Computed properties of NbBGe2 (R3m)

NbBGe2 was modelled from VBGe2 (R3m; itself made from SiGe by substitution) by replacing V by Nb.

We optimised the atoms and lattice with plane-wave PBEsol in GPAW, keeping the symmetry. For comparison we relaxed it with the machine-learned potential PET-OMat-S.

Computing times, on virtual CPUs of a shared server
Method | k-points | One run
PBEsol (GPAW) | 15×15×15 | 2.6 min on 6 CPUs
PET-OMat-S | n/a | under 1 s on 1 CPU
One run is the wall time to compute the 4-atom cell from scratch, at fixed geometry with those k-points, plus any analysis of its bands, orbitals and charges, which differs between methods.

A machine-learned potential finds that this structure, once disturbed, distorts and gains at least 144 meV per atom. The density of states is a broadened average over interpolated bands, and can be 20% or more from the value at the Fermi level itself. The Fermi velocity is from interpolated bands, which at times puts it 10 to 20% too low.

The crystal is trigonal (R3m). Its primitive cell in POSCAR format:
NbBGe2
1.0
-1.5961 2.7646 0
1.5961 2.7646 0
-1.5961 -0.9215 -6.8188
B Nb Ge
1 1 2
Direct
0.4382 0.1236 0.6855
0.0396 0.9208 0.8813
0.6062 0.7877 0.1815
0.1661 0.6678 0.5017

Method | Formation energy (eV/atom) | Volume per atom (Å³) | Density of states at E_F (states/eV per atom) | Mean Fermi velocity (10⁵ m/s)
PBEsol | 0.100 | 15.04 | 0.32 | 6.6
PET-OMat-S | 0.194 | 15.57 | n/a | n/a

It has no band gap in PBEsol, and the states at the Fermi level are mainly Nb d and Ge p.

At 0 K, PET-OMat-S finds it unstable against strain. In PBEsol it is unstable against its elements.